Relaxed structures from a DFT study of interstitial Cu in Dy2O3 (Ia-3)

They can include metastable forms and reference structures, such as a clean host or a free molecule. Learned potentials proposed many of the starting structures, and made any amorphous part.

A periodic cell (CuDy32O48, charge +2, net moment 1 μB), relaxed in DD-RSH-CAM:
81
Lattice="0 0 -10.5989 0 10.5989 0 10.5989 0 0" pbc="T T T"
Dy 0.03 5.282 -10.592
O 3.809 1.383 -9.561
O 6.777 3.942 -9.578
O 1.487 6.676 -9.538
O 9.049 9.259 -9.496
O 9.546 1.537 -9.243
O 1.048 3.805 -9.213
O 6.487 6.92 -9.175
O 4.219 9.085 -9.244
O 6.656 1.079 -9.095
O 3.934 4.294 -9.109
O 1.386 9.612 -9.144
O 9.116 6.607 -8.861
Dy 5.269 2.662 -8.299
Dy 0.166 8.008 -8.26
Dy 2.995 0.021 -7.967
Dy 8.292 0.146 -7.972
Dy 7.605 5.151 -7.925
Dy 2.303 5.276 -7.93
Cu 7.949 7.948 -7.948
Dy 0.03 2.635 -7.598
Dy 5.133 7.888 -7.637
O 6.781 9.289 -7.036
O 1.365 1.004 -6.788
O 9.241 4.218 -6.802
O 3.912 6.284 -6.753
O 4.25 1.492 -6.684
O 6.351 3.76 -6.654
O 1.08 6.811 -6.652
O 9.41 8.976 -6.722
O 6.848 6.636 -6.401
O 3.812 9.22 -6.359
O 9.121 1.355 -6.319
O 1.49 3.914 -6.336
Dy 5.269 0.015 -5.306
Dy 2.641 2.297 -5.298
Dy 7.966 2.975 -5.269
Dy 0.001 5.3 -5.298
Dy 5.308 5.268 -5.278
Dy 2.662 7.594 -5.26
Dy 0.001 10.576 -5.283
Dy 7.925 8.231 -5.161
O 6.782 1.357 -4.289
O 1.491 9.211 -4.252
O 3.804 3.908 -4.245
O 9.1 6.649 -4.208
O 6.309 9.121 -3.959
O 1.024 1.472 -3.937
O 9.562 3.808 -3.917
O 4.278 6.775 -3.921
O 3.936 1.007 -3.841
O 6.68 4.23 -3.782
O 1.38 6.333 -3.8
O 9.221 9.524 -3.799
Dy 5.289 2.64 -2.992
Dy 0.023 7.932 -2.98
Dy 2.299 0.003 -2.653
Dy 7.604 0.029 -2.668
Dy 3 5.294 -2.645
Dy 8.293 5.268 -2.63
Dy 0.009 2.657 -2.307
Dy 5.276 7.964 -2.318
O 9.217 1.067 -1.516
O 1.363 4.29 -1.457
O 6.677 6.372 -1.499
O 3.918 9.562 -1.498
O 6.335 1.489 -1.381
O 4.274 3.825 -1.361
O 1.021 9.121 -1.378
O 9.588 6.775 -1.339
O 1.494 1.389 -1.053
O 6.798 9.247 -1.09
O 9.116 3.94 -1.009
O 3.807 6.685 -1.046
Dy 7.973 7.665 -0.137
Dy 10.59 0.029 -0.02
Dy 7.931 2.322 -0.03
Dy 2.658 3 -0.001
Dy 5.298 5.32 -0.015
Dy 2.637 8.302 -0.038
Dy 5.298 10.596 0

A periodic cell (CuDy32O48, charge +1), relaxed in DD-RSH-CAM:
81
Lattice="0 0 -10.5989 0 10.5989 0 10.5989 0 0" pbc="T T T"
O 3.798 1.366 -9.564
O 6.784 3.909 -9.565
O 1.476 6.66 -9.565
O 9.06 9.201 -9.547
O 9.606 1.404 -9.198
O 1.013 3.806 -9.235
O 6.311 6.779 -9.235
O 4.25 9.108 -9.232
O 6.648 1.057 -9.126
O 3.903 4.241 -9.116
O 9.191 6.303 -9.127
O 1.36 9.518 -9.132
Dy 5.281 2.661 -8.304
Dy 10.557 7.838 -8.318
Dy 2.302 5.291 -7.958
Dy 7.566 5.291 -7.959
Dy 3.069 10.593 -7.958
Dy 8.182 10.594 -7.959
Cu 0.27 10.566 -7.932
Dy 10.557 2.737 -7.601
Dy 5.279 7.924 -7.61
O 1.361 1.069 -6.783
O 9.192 4.279 -6.79
O 3.902 6.343 -6.8
O 6.651 9.528 -6.79
O 4.25 1.477 -6.684
O 6.311 3.808 -6.679
O 1.012 6.777 -6.68
O 9.612 9.185 -6.72
O 9.066 1.382 -6.364
O 1.477 3.923 -6.352
O 6.787 6.677 -6.352
O 3.798 9.22 -6.352
Dy 2.659 2.318 -5.3
Dy 7.909 2.997 -5.305
Dy 5.281 5.311 -5.298
Dy 10.583 5.293 -5.286
Dy 2.617 7.618 -5.313
Dy 7.949 8.291 -5.315
Dy 5.285 10.584 -5.287
Dy 10.533 0.058 -5.176
O 6.778 1.364 -4.26
O 3.792 3.928 -4.261
O 9.086 6.67 -4.266
O 1.463 9.247 -4.263
O 1.058 1.524 -3.917
O 9.529 3.788 -3.935
O 4.219 6.803 -3.94
O 6.349 9.078 -3.944
O 3.923 1.044 -3.806
O 6.649 4.256 -3.807
O 1.357 6.342 -3.812
O 9.201 9.543 -3.789
Dy 5.288 2.655 -2.991
Dy 10.588 7.925 -3.004
Dy 2.976 5.293 -2.659
Dy 8.268 5.294 -2.659
Dy 2.317 10.593 -2.656
Dy 7.567 10.591 -2.658
Dy 10.585 2.66 -2.31
Dy 5.286 7.93 -2.327
O 9.2 1.04 -1.526
O 1.356 4.243 -1.508
O 6.647 6.331 -1.51
O 3.921 9.539 -1.509
O 6.348 1.506 -1.373
O 4.22 3.783 -1.378
O 9.53 6.796 -1.382
O 1.056 9.063 -1.396
O 1.463 1.341 -1.052
O 9.083 3.916 -1.052
O 3.791 6.658 -1.056
O 6.775 9.221 -1.058
Dy 10.534 10.532 -0.129
Dy 5.284 0.002 -0.03
Dy 7.948 2.297 0
Dy 2.617 2.97 -0.004
Dy 5.28 5.276 -0.019
Dy 10.583 5.289 -0.032
Dy 7.908 7.588 -0.015
Dy 2.657 8.267 -0.016

A periodic cell (CuDy32O48, charge -1), relaxed in DD-RSH-CAM:
81
Lattice="0 0 -10.5989 0 10.5989 0 10.5989 0 0" pbc="T T T"
Dy 2.682 2.967 -10.572
Dy 8.007 7.619 -10.579
Dy 2.697 8.271 -10.589
Dy 5.269 10.511 -10.569
Dy 0.02 10.592 -10.579
O 3.81 1.345 -9.52
O 9.141 9.239 -9.525
O 6.902 3.852 -9.379
O 1.616 6.732 -9.425
O 9.563 1.449 -9.218
O 1.148 3.863 -9.21
O 6.416 6.738 -9.244
O 4.239 9.058 -9.191
O 6.648 0.973 -9.091
O 4.016 4.232 -9.116
O 1.403 9.582 -9.102
O 9.332 6.428 -9.038
Dy 5.329 2.641 -8.256
Dy 0.062 7.981 -8.219
Dy 3.005 0 -7.912
Dy 8.327 0.002 -7.93
Dy 2.401 5.288 -7.912
Dy 7.693 5.314 -7.91
Dy 0.017 2.68 -7.664
Dy 5.351 7.937 -7.625
O 1.396 1.072 -6.781
O 3.962 6.393 -6.799
O 6.702 9.554 -6.785
O 6.376 3.796 -6.673
O 9.292 4.259 -6.748
O 4.276 1.502 -6.644
O 1.088 6.79 -6.617
O 9.593 9.133 -6.638
O 9.148 1.389 -6.353
O 6.829 6.687 -6.353
O 1.548 3.927 -6.321
O 3.85 9.239 -6.324
Dy 0.025 0.041 -5.279
Dy 5.327 0.032 -5.264
Dy 7.987 3.005 -5.306
Dy 0.05 5.29 -5.253
Dy 5.312 5.299 -5.34
Dy 2.689 7.634 -5.28
Dy 7.978 8.287 -5.297
Dy 2.71 2.318 -5.249
O 9.139 6.68 -4.274
O 6.862 1.389 -4.235
O 3.872 3.933 -4.24
O 1.532 9.258 -4.246
O 6.734 4.357 -4.003
O 1.07 1.528 -3.883
O 4.276 6.795 -3.928
O 6.37 9.094 -3.929
O 3.966 1.044 -3.778
O 9.567 3.8 -3.841
O 1.41 6.363 -3.776
O 9.259 9.556 -3.801
Dy 0.021 7.952 -2.997
Dy 5.504 2.773 -2.87
Dy 3.026 5.287 -2.656
Dy 8.203 5.283 -2.661
Dy 7.604 10.546 -2.657
Dy 2.36 0.013 -2.635
Dy 0.031 2.632 -2.274
Dy 5.309 7.947 -2.306
O 9.21 1.064 -1.5
O 1.362 4.262 -1.501
O 6.728 6.501 -1.529
O 3.924 9.514 -1.478
O 6.223 1.234 -1.412
O 4.144 3.765 -1.385
O 6.941 3.797 -1.411
O 9.622 6.806 -1.362
O 1.075 9.084 -1.359
O 1.51 1.361 -1.03
O 3.849 6.623 -1.042
O 6.827 9.209 -1.003
Dy 7.782 2.108 -0.064
Cu 8.427 4.483 -0.076
Dy 5.493 5.129 -0.148
Dy 0.251 5.459 -0.009

A periodic cell (CuDy32O48, charge -2, net moment 1 μB), relaxed in DD-RSH-CAM:
81
Lattice="0 0 -10.5989 0 10.5989 0 10.5989 0 0" pbc="T T T"
Dy 2.682 2.987 -10.569
Dy 0.173 5.455 -10.562
Dy 8.013 7.545 -10.579
Dy 2.692 8.265 -10.596
Dy 5.284 10.493 -10.563
Dy 0.01 10.58 -10.593
O 3.809 1.346 -9.526
O 9.146 9.232 -9.528
O 6.866 3.766 -9.373
O 1.614 6.734 -9.424
O 9.57 1.43 -9.212
O 1.147 3.858 -9.192
O 6.366 6.759 -9.235
O 4.23 9.056 -9.185
O 6.644 0.945 -9.077
O 4.011 4.235 -9.115
O 1.418 9.608 -9.125
O 9.371 6.506 -8.899
Dy 5.319 2.635 -8.258
Dy 0.095 8.019 -8.191
Dy 7.703 5.305 -7.98
Dy 3.008 0.004 -7.918
Dy 2.402 5.293 -7.918
Dy 8.331 10.588 -7.936
Dy 0.011 2.673 -7.665
Dy 5.351 7.931 -7.62
O 1.393 1.067 -6.779
O 9.286 4.25 -6.761
O 3.965 6.388 -6.793
O 6.705 9.547 -6.782
O 6.368 3.793 -6.672
O 4.267 1.499 -6.639
O 1.105 6.796 -6.608
O 9.597 9.145 -6.619
O 9.143 1.388 -6.351
O 6.84 6.677 -6.368
O 1.547 3.926 -6.322
O 3.847 9.244 -6.325
Dy 5.333 0.037 -5.272
Dy 0.018 0.054 -5.266
Dy 7.987 3.017 -5.309
Dy 0.039 5.293 -5.263
Dy 5.332 5.3 -5.339
Dy 2.695 7.633 -5.28
Dy 7.981 8.272 -5.3
Dy 2.709 2.322 -5.247
O 9.146 6.678 -4.271
O 1.542 9.269 -4.252
O 6.866 1.388 -4.239
O 3.875 3.934 -4.241
O 6.749 4.357 -3.996
O 1.074 1.534 -3.883
O 9.583 3.798 -3.854
O 4.269 6.794 -3.938
O 6.367 9.098 -3.945
O 3.968 1.039 -3.784
O 1.414 6.358 -3.788
O 9.257 9.554 -3.804
Dy 0.031 7.952 -3.009
Dy 5.507 2.77 -2.871
Dy 7.6 10.529 -2.652
Dy 2.358 0.027 -2.63
Dy 3.022 5.29 -2.644
Dy 8.219 5.274 -2.605
Dy 0.03 2.651 -2.256
Dy 5.288 7.964 -2.327
O 6.683 6.527 -1.627
O 9.213 1.043 -1.514
O 1.356 4.282 -1.48
O 3.915 9.532 -1.468
O 6.212 1.217 -1.422
O 4.149 3.769 -1.388
O 6.929 3.766 -1.427
O 9.681 6.855 -1.369
O 1.088 9.1 -1.375
O 3.844 6.635 -1.055
O 1.508 1.375 -1.028
O 6.827 9.191 -1.004
Dy 5.551 5.133 -0.165
Dy 7.789 2.091 -0.068
Cu 8.378 4.497 -0.064

A periodic cell (CuDy32O48, charge -3), relaxed in DD-RSH-CAM:
81
Lattice="0 0 -10.5989 0 10.5989 0 10.5989 0 0" pbc="T T T"
Dy 2.683 3.008 -10.57
Dy 8.012 7.508 -10.574
Dy 5.292 10.484 -10.561
Dy 0.093 5.444 -10.533
O 3.807 1.348 -9.531
O 9.155 9.231 -9.524
O 6.843 3.696 -9.368
O 1.611 6.734 -9.426
O 9.573 1.415 -9.207
O 1.146 3.854 -9.179
O 6.325 6.793 -9.229
O 4.22 9.057 -9.181
O 6.641 0.919 -9.069
O 4.007 4.238 -9.108
O 1.428 9.624 -9.138
O 9.389 6.549 -8.808
Dy 5.311 2.631 -8.261
Dy 0.116 8.04 -8.179
Dy 7.711 5.303 -8.047
Dy 3.009 0.008 -7.924
Dy 2.4 5.297 -7.926
Dy 8.334 10.579 -7.939
Dy 0.007 2.67 -7.669
Dy 5.349 7.93 -7.611
O 1.389 1.063 -6.779
O 9.283 4.245 -6.776
O 3.964 6.386 -6.787
O 6.707 9.546 -6.778
O 6.356 3.787 -6.67
O 4.258 1.493 -6.634
O 1.117 6.802 -6.603
O 9.601 9.151 -6.608
O 9.14 1.386 -6.35
O 6.841 6.677 -6.375
O 1.546 3.926 -6.323
O 3.841 9.249 -6.323
Dy 5.337 0.041 -5.275
Dy 0.014 0.063 -5.257
Dy 7.988 3.029 -5.314
Dy 0.028 5.295 -5.273
Dy 5.351 5.301 -5.337
Dy 2.698 7.631 -5.278
Dy 7.984 8.259 -5.302
Dy 2.706 2.326 -5.246
O 9.154 6.677 -4.269
O 1.547 9.273 -4.254
O 6.869 1.387 -4.246
O 3.879 3.934 -4.243
O 6.761 4.355 -3.99
O 6.366 9.099 -3.957
O 1.081 1.533 -3.887
O 9.604 3.789 -3.877
O 4.268 6.795 -3.944
O 3.969 1.037 -3.787
O 1.418 6.353 -3.796
O 9.256 9.55 -3.806
Dy 0.035 7.947 -3.016
Dy 5.511 2.772 -2.871
Dy 7.597 10.522 -2.652
Dy 2.355 0.036 -2.626
Dy 3.024 5.292 -2.634
Dy 8.242 5.254 -2.546
Dy 5.278 7.973 -2.337
Dy 0.032 2.675 -2.239
O 6.66 6.541 -1.687
O 9.22 1.022 -1.526
O 1.37 4.29 -1.468
O 3.908 9.543 -1.462
O 6.205 1.205 -1.431
O 6.926 3.737 -1.434
O 4.159 3.772 -1.39
O 9.711 6.884 -1.37
O 1.094 9.108 -1.384
O 3.839 6.648 -1.066
O 1.511 1.383 -1.024
O 6.823 9.184 -1.013
Dy 5.606 5.142 -0.17
Dy 7.801 2.083 -0.077
Cu 8.332 4.521 -0.047
Dy 2.687 8.259 -0.001
Dy 0.006 10.575 -0.003

A periodic cell (CuDy32O48, net moment 1 μB), relaxed in DD-RSH-CAM:
81
Lattice="0 0 -10.5989 0 10.5989 0 10.5989 0 0" pbc="T T T"
Dy 2.596 2.953 -10.576
O 3.842 1.377 -9.598
O 6.753 3.932 -9.568
O 1.472 6.617 -9.588
O 9.091 9.229 -9.544
O 9.38 1.584 -9.252
O 1 3.837 -9.236
O 6.315 6.792 -9.243
O 4.254 9.102 -9.247
O 6.61 1.04 -9.129
O 3.897 4.246 -9.113
O 9.173 6.3 -9.147
O 1.41 9.354 -9.067
Dy 5.279 2.658 -8.311
Dy 10.554 7.815 -8.32
Dy 3.043 0.031 -7.996
Dy 8.21 0.035 -7.981
Dy 2.294 5.28 -7.96
Dy 7.573 5.285 -7.964
Cu 0.365 10.463 -7.835
Dy 10.597 2.647 -7.653
Dy 5.28 7.946 -7.617
O 9.208 4.263 -6.814
O 3.905 6.351 -6.808
O 6.665 9.546 -6.802
O 4.254 1.497 -6.684
O 6.318 3.81 -6.682
O 1.017 6.762 -6.68
O 9.632 9.181 -6.71
O 1.404 0.991 -6.627
O 9.087 1.376 -6.352
O 1.488 3.899 -6.362
O 6.793 6.68 -6.356
O 3.8 9.229 -6.356
Dy 2.656 2.307 -5.283
Dy 7.926 3 -5.322
Dy 5.28 5.314 -5.309
Dy 10.589 5.271 -5.304
Dy 2.613 7.627 -5.319
Dy 7.96 8.299 -5.327
Dy 5.285 10.588 -5.302
Dy 10.535 0.068 -5.144
O 6.792 1.366 -4.272
O 3.799 3.935 -4.261
O 9.098 6.673 -4.282
O 1.463 9.237 -4.234
O 4.218 6.803 -3.95
O 6.347 9.08 -3.955
O 1.052 1.532 -3.887
O 9.53 3.792 -3.944
O 3.927 1.039 -3.805
O 6.651 4.26 -3.821
O 1.355 6.339 -3.811
O 9.194 9.521 -3.778
Dy 5.286 2.654 -3
Dy 10.592 7.935 -2.979
Dy 2.97 5.284 -2.658
Dy 8.263 5.309 -2.678
Dy 7.579 10.59 -2.651
Dy 2.312 10.591 -2.638
Dy 10.572 2.661 -2.307
Dy 5.282 7.933 -2.338
O 9.208 1.049 -1.515
O 1.349 4.246 -1.505
O 6.646 6.337 -1.512
O 3.916 9.523 -1.515
O 6.31 1.473 -1.409
O 4.224 3.781 -1.376
O 9.523 6.797 -1.386
O 1.039 9.101 -1.354
O 1.476 1.366 -1.086
O 9.059 3.938 -1.085
O 3.788 6.653 -1.071
O 6.779 9.212 -1.069
Dy 10.587 0.04 -0.004
Dy 7.889 2.338 -0.043
Dy 5.266 5.287 -0.017
Dy 10.567 5.277 -0.034
Dy 7.918 7.606 -0.019
Dy 2.642 8.249 -0.015
Dy 5.284 10.588 -0.035

A periodic cell (CuDy32O48, net moment 1 μB), relaxed in HSE06:
81
Lattice="0 0 -10.5989 0 10.5989 0 10.5989 0 0" pbc="T T T"
Dy 10.551 0.041 -10.581
O 3.805 1.369 -9.583
O 6.743 3.941 -9.574
O 1.471 6.61 -9.589
O 9.058 9.211 -9.581
O 9.365 1.659 -9.294
O 1.018 3.789 -9.238
O 6.317 6.791 -9.242
O 4.268 9.091 -9.24
O 6.611 1.046 -9.132
O 3.9 4.248 -9.115
O 9.176 6.289 -9.142
O 1.433 9.38 -9.083
Dy 5.28 2.657 -8.31
Dy 10.554 7.817 -8.335
Dy 3.086 0.003 -7.968
Dy 8.252 0.049 -7.992
Dy 2.293 5.271 -7.958
Dy 7.57 5.278 -7.964
Cu 0.411 10.443 -7.813
Dy 10.573 2.633 -7.643
Dy 5.3 7.94 -7.613
O 9.205 4.26 -6.814
O 3.907 6.347 -6.815
O 6.684 9.549 -6.808
O 4.272 1.493 -6.677
O 6.309 3.808 -6.683
O 1.013 6.763 -6.691
O 9.647 9.16 -6.704
O 1.436 1.005 -6.644
O 1.486 3.898 -6.359
O 6.801 6.675 -6.352
O 9.063 1.387 -6.317
O 3.82 9.22 -6.344
Dy 2.659 2.307 -5.28
Dy 7.921 3.006 -5.314
Dy 5.278 5.316 -5.311
Dy 10.59 5.271 -5.306
Dy 2.61 7.624 -5.325
Dy 7.965 8.304 -5.33
Dy 5.305 10.591 -5.3
Dy 10.532 0.07 -5.146
O 6.791 1.37 -4.261
O 3.793 3.94 -4.266
O 9.099 6.674 -4.286
O 1.469 9.241 -4.236
O 4.216 6.81 -3.955
O 6.349 9.073 -3.956
O 1.052 1.535 -3.881
O 9.532 3.791 -3.94
O 3.923 1.031 -3.801
O 6.645 4.267 -3.814
O 1.354 6.342 -3.814
O 9.197 9.526 -3.777
Dy 5.281 2.653 -3.01
Dy 10.592 7.936 -2.978
Dy 2.967 5.291 -2.667
Dy 8.269 5.314 -2.683
Dy 2.295 10.596 -2.625
Dy 7.576 10.587 -2.648
Dy 10.566 2.657 -2.299
Dy 5.278 7.937 -2.337
O 9.194 1.046 -1.522
O 1.351 4.247 -1.512
O 6.64 6.334 -1.523
O 3.907 9.528 -1.512
O 6.283 1.467 -1.415
O 4.233 3.79 -1.384
O 9.532 6.788 -1.384
O 1.024 9.102 -1.351
O 9.052 3.942 -1.089
O 3.777 6.657 -1.075
O 6.77 9.21 -1.069
O 1.467 1.366 -1.039
Dy 7.859 2.351 -0.066
Dy 2.621 2.974 -0.002
Dy 5.261 5.302 -0.016
Dy 10.565 5.259 -0.026
Dy 7.917 7.596 -0.025
Dy 2.638 8.254 -0.018
Dy 5.285 10.582 -0.026

A periodic cell (CuDy32O48, charge +1), relaxed in HSE06:
81
Lattice="0 0 -10.5989 0 10.5989 0 10.5989 0 0" pbc="T T T"
Dy 2.607 3.004 -10.597
Dy 7.914 7.615 -10.584
Dy 2.645 8.296 -10.584
O 6.78 3.927 -9.553
O 1.489 6.677 -9.551
O 9.096 9.221 -9.552
O 3.755 1.39 -9.549
O 9.553 1.484 -9.217
O 1.006 3.807 -9.22
O 6.307 6.779 -9.217
O 4.324 9.187 -9.173
O 6.66 1.079 -9.123
O 3.891 4.286 -9.106
O 9.2 6.34 -9.094
O 1.353 9.533 -9.103
Dy 5.256 2.741 -8.303
Dy 10.58 7.925 -8.293
Cu 5.62 10.563 -7.969
Dy 2.261 5.291 -7.94
Dy 7.597 5.291 -7.94
Dy 2.893 10.597 -7.941
Dy 8.378 10.594 -7.94
Dy 10.582 2.66 -7.591
Dy 5.258 7.835 -7.573
O 1.35 1.052 -6.774
O 9.203 4.244 -6.787
O 3.89 6.296 -6.773
O 6.661 9.509 -6.76
O 4.315 1.404 -6.705
O 6.306 3.802 -6.664
O 1.007 6.782 -6.662
O 9.553 9.103 -6.664
O 9.096 1.366 -6.329
O 1.487 3.908 -6.329
O 6.78 6.655 -6.326
O 3.757 9.193 -6.334
Dy 10.583 0.001 -5.269
Dy 2.645 2.29 -5.297
Dy 7.915 2.974 -5.297
Dy 5.282 5.286 -5.267
Dy 10.577 5.275 -5.28
Dy 2.608 7.579 -5.28
Dy 7.957 8.265 -5.278
Dy 5.237 10.534 -5.173
O 6.767 1.341 -4.25
O 3.778 3.914 -4.252
O 9.087 6.658 -4.246
O 1.478 9.219 -4.244
O 1.044 1.509 -3.927
O 9.52 3.78 -3.922
O 4.235 6.796 -3.916
O 6.353 9.059 -3.902
O 3.9 1.036 -3.772
O 6.654 4.245 -3.788
O 1.344 6.325 -3.784
O 9.222 9.543 -3.787
Dy 5.285 2.658 -2.993
Dy 10.584 7.929 -2.974
Dy 2.971 5.293 -2.64
Dy 8.275 5.294 -2.641
Dy 2.265 10.592 -2.642
Dy 7.611 10.592 -2.643
Dy 10.585 2.656 -2.306
Dy 5.287 7.926 -2.292
O 9.222 1.041 -1.496
O 1.345 4.261 -1.497
O 6.654 6.34 -1.491
O 3.899 9.547 -1.511
O 6.355 1.53 -1.384
O 4.233 3.787 -1.367
O 9.518 6.806 -1.358
O 1.045 9.075 -1.354
O 1.48 1.365 -1.04
O 9.086 3.928 -1.036
O 3.779 6.671 -1.028
O 6.764 9.247 -1.034
Dy 5.234 0.058 -0.122
Dy 7.958 2.32 -0.004
Dy 5.281 5.295 -0.014
Dy 10.577 5.312 -0.002
Dy 10.585 10.586 -0.011

A periodic cell (CuDy32O48, charge +1), relaxed in DD-RSH-CAM:
81
Lattice="0 0 -10.5989 0 10.5989 0 10.5989 0 0" pbc="T T T"
O 3.814 1.391 -9.565
O 6.8 3.932 -9.566
O 1.536 6.696 -9.554
O 9.12 9.24 -9.565
O 9.585 1.494 -9.234
O 0.992 3.894 -9.196
O 6.349 6.794 -9.234
O 4.287 9.121 -9.239
O 6.697 1.056 -9.116
O 3.954 4.242 -9.126
O 9.236 6.383 -9.132
O 1.408 9.6 -9.129
Dy 5.32 2.637 -8.304
Dy 0.045 8.06 -8.325
Dy 3.034 0.006 -7.957
Dy 8.295 0.008 -7.956
Dy 2.423 5.307 -7.96
Dy 7.528 5.306 -7.958
Cu 10.332 5.332 -7.933
Dy 0.041 2.561 -7.594
Dy 5.315 7.974 -7.614
O 1.407 1.018 -6.79
O 9.234 4.229 -6.783
O 3.952 6.367 -6.787
O 6.696 9.554 -6.801
O 4.286 1.493 -6.678
O 6.348 3.819 -6.68
O 0.984 6.712 -6.721
O 9.588 9.119 -6.684
O 9.119 1.374 -6.351
O 1.537 3.917 -6.362
O 6.8 6.681 -6.35
O 3.814 9.221 -6.349
Dy 0.015 0.006 -5.287
Dy 2.686 2.303 -5.301
Dy 7.943 2.978 -5.297
Dy 5.316 5.314 -5.284
Dy 2.653 7.607 -5.316
Dy 7.981 8.285 -5.311
Dy 5.32 10.589 -5.3
Dy 0.063 5.24 -5.18
O 6.806 1.372 -4.262
O 3.821 3.935 -4.261
O 9.138 6.654 -4.262
O 1.514 9.227 -4.268
O 1.067 1.507 -3.935
O 9.542 3.776 -3.918
O 4.251 6.818 -3.943
O 6.378 9.098 -3.938
O 3.951 1.044 -3.809
O 6.679 4.255 -3.807
O 1.398 6.354 -3.793
O 9.245 9.555 -3.811
Dy 5.312 2.646 -2.991
Dy 0.015 7.973 -3
Dy 2.331 0.008 -2.659
Dy 7.628 0.007 -2.66
Dy 3.03 5.305 -2.657
Dy 8.284 5.306 -2.657
Dy 0.013 2.639 -2.316
Dy 5.313 7.966 -2.325
O 9.244 1.056 -1.506
O 1.395 4.26 -1.522
O 6.679 6.358 -1.509
O 3.95 9.568 -1.509
O 6.377 1.514 -1.38
O 4.254 3.796 -1.374
O 9.544 6.833 -1.396
O 1.069 9.106 -1.382
O 9.137 3.957 -1.052
O 3.821 6.677 -1.056
O 6.807 9.24 -1.057
O 1.513 1.386 -1.049
Dy 0.06 5.365 -0.124
Dy 0.015 0.009 -0.032
Dy 5.32 0.024 -0.019
Dy 7.978 2.328 -0.007
Dy 2.656 3.006 -0.003
Dy 5.316 5.3 -0.03
Dy 7.943 7.634 -0.02
Dy 2.687 8.308 -0.013

A periodic cell (CuDy32O48, charge +2, atomic moments summing to 0.9 μB), relaxed in r2SCAN:
81
Lattice="0 0 -10.5989 0 10.5989 0 10.5989 0 0" pbc="T T T"
Dy 7.941 2.302 -10.593
O 3.819 1.363 -9.57
O 6.789 3.918 -9.561
O 1.518 6.629 -9.527
O 9.116 9.22 -9.542
O 9.555 1.492 -9.217
O 1.048 3.763 -9.244
O 6.372 6.813 -9.241
O 4.134 9.004 -9.185
O 6.666 1.011 -9.109
O 3.937 4.228 -9.095
O 9.204 6.29 -9.141
O 1.482 9.304 -8.875
Dy 5.326 2.644 -8.299
Dy 10.441 7.89 -8.267
Dy 2.294 5.162 -7.987
Dy 7.6 5.28 -7.963
Dy 8.299 0.022 -7.934
Dy 3.007 0.14 -7.91
Cu 2.65 7.951 -7.948
Dy 10.573 2.658 -7.598
Dy 5.458 8.01 -7.63
O 3.819 6.597 -7.022
O 1.363 1.074 -6.802
O 9.233 4.291 -6.788
O 6.695 9.611 -6.756
O 4.253 1.539 -6.653
O 6.345 3.81 -6.68
O 1.167 6.897 -6.712
O 9.527 9.088 -6.656
O 6.783 6.68 -6.355
O 3.782 9.271 -6.37
O 9.11 1.383 -6.336
O 1.482 3.938 -6.327
Dy 0 0 -5.297
Dy 5.305 0.034 -5.276
Dy 2.638 2.326 -5.269
Dy 7.958 3 -5.304
Dy 0 5.309 -5.279
Dy 5.336 5.282 -5.29
Dy 7.944 8.303 -5.263
Dy 2.669 7.664 -5.167
O 3.818 3.942 -4.283
O 9.111 6.682 -4.257
O 6.799 1.394 -4.241
O 1.497 9.247 -4.216
O 4.285 6.782 -3.955
O 1.038 1.492 -3.919
O 9.573 3.825 -3.939
O 6.33 9.123 -3.918
O 3.923 1.068 -3.781
O 6.663 4.294 -3.841
O 1.379 6.371 -3.799
O 9.221 9.564 -3.801
Dy 5.306 2.657 -2.989
Dy 10.577 7.962 -2.981
Dy 2.994 5.273 -2.663
Dy 8.297 5.301 -2.653
Dy 2.306 0.029 -2.635
Dy 7.602 0 -2.646
Dy 10.593 2.645 -2.309
Dy 5.322 7.939 -2.317
O 9.236 1.008 -1.457
O 1.377 4.234 -1.517
O 6.678 6.336 -1.497
O 3.921 9.53 -1.499
O 6.326 1.476 -1.36
O 4.263 3.81 -1.379
O 9.569 6.777 -1.38
O 1.015 9.119 -1.343
O 9.1 3.908 -1.057
O 3.803 6.654 -1.083
O 1.482 1.36 -1.016
O 6.788 9.218 -1.042
Dy 2.631 8.236 -0.131
Dy 10.563 0.02 -0.008
Dy 2.663 2.976 -0.029
Dy 5.301 5.302 -0.001
Dy 10.594 5.268 -0.022
Dy 7.955 7.597 -0.035
Dy 5.3 10.592 -0.019
